Relaxed structures: SiGe

In SiGe, one Si atom in 16 was replaced by In or Er. All runs used one cell of 32 atoms, in which the atoms and the lattice relaxed.

In substituting for Si in SiGe (Pmma), 1 in 16, relaxed in PBE (VASP):
{"group": "Fmm2", "cell": {"a": 15.944, "b": 15.952, "c": 11.261}, "sites": [["Ge", "8d", 0.1231, 0, 0.002], ["Ge", "8d", 0.1322, 0, 0.4961], ["Ge", "16e", 0.1256, 0.249, 0.5049], ["Ge", "16e", 0.1256, 0.1269, 0.8737], ["Ge", "16e", 0.1265, 0.1254, 0.3699], ["In", "4a", 0, 0, 0.6307], ["Si", "4a", 0, 0, 0.128], ["Si", "8b", 0.25, 0.25, 0.1282], ["Si", "8c", 0, 0.1229, 0.2472], ["Si", "8c", 0, 0.1346, 0.7544], ["Si", "8c", 0, 0.2467, 0.1292], ["Si", "8d", 0.2476, 0, 0.1261], ["Si", "16e", 0.2492, 0.1255, 0.7452]]}
